Relaxed structures: Ni4AuCuSn2

One point defect at a time was put into Ni4AuCuSn2: Au vacancy; Cu-on-Au antisite. The perfect cell has 32 atoms. Its lattice was held, and the atoms relaxed.

A neutral Au vacancy in Ni4AuCuSn2 (R-3m), 32-atom cell, relaxed in PBEsol (VASP):
{"group": "R-3m", "cell": {"a": 8.471, "c": 20.925}, "sites": [["Au", "9d", 0, 0.5, 0.5], ["Cu", "3a", 0, 0, 0], ["Cu", "9e", 0, 0.5, 0], ["Ni", "6c", 0, 0, 0.1184], ["Ni", "6c", 0, 0, 0.3716], ["Ni", "18h", 0.0014, 0.5007, 0.6276], ["Ni", "18h", 0.0066, 0.5033, 0.123], ["Sn", "6c", 0, 0, 0.2499], ["Sn", "18h", 0.0067, 0.5033, 0.2505]]}

A neutral Cu-on-Au antisite in Ni4AuCuSn2 (R-3m), 32-atom cell, relaxed in PBEsol (VASP):
{"group": "R-3m", "cell": {"a": 8.471, "c": 20.925}, "sites": [["Au", "9d", 0, 0.5, 0.5], ["Cu", "3a", 0, 0, 0], ["Cu", "3b", 0, 0, 0.5], ["Cu", "9e", 0, 0.5, 0], ["Ni", "6c", 0, 0, 0.1195], ["Ni", "6c", 0, 0, 0.3741], ["Ni", "18h", 0.0005, 0.5002, 0.3725], ["Ni", "18h", 0.0095, 0.5047, 0.1228], ["Sn", "6c", 0, 0, 0.2508], ["Sn", "18h", 0.0021, 0.5011, 0.2512]]}
